Relaxed structures: TaP

In TaP, one Ta atom in 18 was replaced by W or Pb. All runs used one cell of 36 atoms, in which the atoms and the lattice relaxed.

W substituting for Ta in TaP (P-6m2), 1 in 18, relaxed in PBE (VASP):
{"group": "R3m", "cell": {"a": 9.95, "c": 19.958}, "sites": [["P", "9b", 0.2204, 0.1102, 0.0824], ["P", "9b", 0.2204, 0.1102, 0.9175], ["P", "9b", 0.2217, 0.1108, 0.2501], ["P", "9b", 0.2219, 0.4438, 0.25], ["P", "9b", 0.2221, 0.4442, 0.4166], ["P", "9b", 0.2222, 0.1111, 0.4168], ["Ta", "3a", 0, 0, 0.1668], ["Ta", "3a", 0, 0, 0.3335], ["Ta", "3a", 0, 0, 0.5003], ["Ta", "3a", 0, 0, 0.6665], ["Ta", "3a", 0, 0, 0.8329], ["Ta", "18c", 0.0008, 0.3341, 0.6667], ["Ta", "18c", 0.0009, 0.3337, 0.8333], ["W", "3a", 0, 0, 0]]}

Pb substituting for Ta in TaP (P-6m2), 1 in 18, relaxed in PBE (VASP):
{"group": "R3m", "cell": {"a": 10.048, "c": 20.135}, "sites": [["P", "9b", 0.2159, 0.4318, 0.7559], ["P", "9b", 0.2169, 0.4338, 0.5775], ["P", "9b", 0.2204, 0.1102, 0.4154], ["P", "9b", 0.2204, 0.1102, 0.5842], ["P", "9b", 0.2218, 0.4437, 0.4168], ["P", "9b", 0.2221, 0.4441, 0.9169], ["Pb", "3a", 0, 0, 0.001], ["Ta", "3a", 0, 0, 0.1672], ["Ta", "3a", 0, 0, 0.3324], ["Ta", "3a", 0, 0, 0.4994], ["Ta", "3a", 0, 0, 0.6675], ["Ta", "3a", 0, 0, 0.8326], ["Ta", "18c", 0.0029, 0.3346, 0.3333], ["Ta", "18c", 0.0043, 0.3369, 0.1666]]}
